Trigonal Hg3Ga3TeSe2I3 from first principles

This crystal was derived from HgGaTeI (P3m1) by replacing 66.7% of the Te by Se in an ordered pattern.

How was it computed?
VASP relaxed the cell in HSE06+D3, with PBE PAW potentials (Ga_d, Se, Te_GW, I_GW, Hg), a 450 eV cutoff, Gaussian smearing of 0.02 eV, 25% exact exchange screened at 0.2 1/Å, and energies, forces and stresses corrected to twice the k-points along each axis by r2SCAN's change. A copy was also relaxed with r2SCAN+D3(BJ) (our DFT code).

Computing times, on virtual CPUs of a shared AMD EPYC server
Method | k-points | One run
HSE06+D3 (VASP) | 2×2×2 | not given
r2SCAN+D3(BJ) (our DFT code) | 4×4×3 | 77 s on 1 CPU
One run is the wall time to compute the 12-atom cell from scratch, at fixed geometry with those k-points, plus any analysis of its bands, orbitals and charges, which differs between methods. Semilocal runs correct the energies, forces and stresses of HSE06+D3 (VASP) for a coarse k-mesh, and a single run's time leaves them out.

Spin-orbit coupling is left out of the properties listed below, though the crystal holds Hg, I and Te. The formation energy's elemental references include the I2 molecule. HSE06+D3 (VASP): In tests on layered crystals, this functional mostly had a layer's own lattice within 1%, but put the layers 2 to 3% too far apart. The HSE06+D3 k-mesh is coarse, which can put its gap about 0.1 eV off.

Where are the atoms?
The crystal is trigonal (P31m). Its primitive cell in extended XYZ format, in Å:
12
Lattice="0 6.9314 0 -6.0028 3.4657 0 0 0 9.095" pbc="T T T"
Ga -0.063 0.036 2.516
Ga -1.938 3.502 2.516
Ga -4.002 6.858 2.516
Se 0 2.31 3.571
Se -2.001 5.776 3.571
Te -4.002 2.31 3.769
I -4.002 4.617 7.25
I -5.999 8.089 7.25
I -2.005 1.157 7.25
Hg -0.008 0.005 0.015
Hg -1.993 3.47 0.015
Hg -4.002 6.922 0.015

What is known of its stability?
At 0 K, HSE06+D3 finds no imaginary vibration at the zone centre, though PBEsol+D4 in our DFT code finds a vibration that is very soft or unstable.

What does the calculation predict?
Band gap (eV): HSE06+D3 gives 1.53, r2SCAN+D3(BJ) gives 1.12
Formation energy (eV/atom): r2SCAN+D3(BJ) gives −0.503
Volume per atom (Å³): HSE06+D3 gives 31.53, r2SCAN+D3(BJ) gives 30.90

rVV10 in the program VASP disagrees on the band gap, giving 0.28 eV. PBEsol+D4 in our DFT code disagrees on the band gap, giving 0.72 eV.